CdAl2Te4 (P4/nbm)

This crystal was derived from CaAl2Te4 (P4/nbm; itself a constructed crystal) by replacing Ca by Cd.

The geometry is from r2SCAN (our DFT code, 500 eV cutoff) under symmetry constraints. Values from PBEsol (VASP), the machine-learned potential MACE-MPA-0 and optPBE-vdW (VASP) follow a separate relaxation.

Computing times, on virtual CPUs of a shared AMD EPYC server
Method | k-points | One run
r2SCAN (our DFT code) | 3×3×4 | 60 s on 1 CPU
r2SCAN (VASP) | 3×3×4 | not given
PBEsol (VASP) | 3×3×4 | not given
optPBE-vdW (VASP) | 3×3×4 | not given
MS2 (GPAW) | 3×3×4 | not given
MACE-MPA-0 | n/a | under 1 s on 1 CPU
One run is the wall time to compute the 14-atom cell from scratch, at fixed geometry with those k-points, plus any analysis of its bands, orbitals and charges, which differs between methods.

A machine-learned potential finds that this structure, once disturbed, distorts and gains at least 102 meV per atom. optPBE-vdW is a nonlocal van der Waals functional whose exchange was fitted to molecular dimers.

The crystal is tetragonal (P4/nbm). Its primitive cell in POSCAR format:
CdAl2Te4
1.0
-8.0273 0 0
0 -8.0273 0
0 0 6.7535
Al Cd Te
4 2 8
Direct
0.5 0 0
0 0.5 0
0.5 0 0.5
0 0.5 0.5
0 0 0
0.5 0.5 0
0.8216 0.6784 0.245
0.6784 0.8216 0.755
0.3216 0.8216 0.245
0.1784 0.6784 0.755
0.1784 0.3216 0.245
0.3216 0.1784 0.755
0.6784 0.1784 0.245
0.8216 0.3216 0.755

Al has 4 Te at 2.62 to 2.66 Å; Cd has 8 Te at 3.38 Å.

Property | r2SCAN | PBEsol | MACE-MPA-0 | optPBE-vdW
Formation energy (eV/atom) | −0.376 | −0.237 | −0.317 | −0.317
Volume per atom (Å³) | 31.08 | 29.28 | 31.11 | 32.02
Highest TO phonon at Γ (cm⁻¹) | n/a | 341 | 321 | 332

It has no band gap in r2SCAN.

A sample of this composition has been made, with a cell that fits I-4 (quoted by Anonymous, 2026).

At 0 K, PBEsol finds it unstable, with imaginary vibration at the zone centre (down to 54i cm⁻¹).